Relaxed structures: NiHfO3

In NiHfO3, the spins of the Ni atoms were started parallel, alternating in sign from one plane of Ni to the next, or absent. The atoms, the lattice and the sizes of the moments relaxed in each state.

NiHfO3 (R-3), spins ferromagnetic, relaxed in PBE (VASP):
{"group": "R-3", "cell": {"a": 5.331, "c": 13.954}, "sites": [["Hf", "6c", 0, 0, 0.1438], ["Ni", "6c", 0, 0, 0.3497], ["O", "18f", 0.0043, 0.7013, 0.7508]]}

NiHfO3 (started in R-3), spins alternating (10-10) planes, relaxed in PBE (VASP):
{"group": "P-1", "cell": {"a": 5.329, "b": 5.329, "c": 5.576, "alpha": 61.48, "beta": 61.48, "gamma": 60.02}, "sites": [["Hf", "2i", 0.1437, 0.1436, 0.5691], ["Ni", "2i", 0.35, 0.35, 0.9509], ["O", "2i", 0.0494, 0.7549, 0.7476], ["O", "2i", 0.2454, 0.5519, 0.2528], ["O", "2i", 0.4482, 0.0496, 0.7475]]}

NiHfO3 (R-3), no spin, relaxed in PBE (VASP):
{"group": "R-3", "cell": {"a": 5.316, "c": 13.844}, "sites": [["Hf", "6c", 0, 0, 0.1428], ["Ni", "6c", 0, 0, 0.3491], ["O", "18f", 0.0001, 0.6986, 0.2497]]}
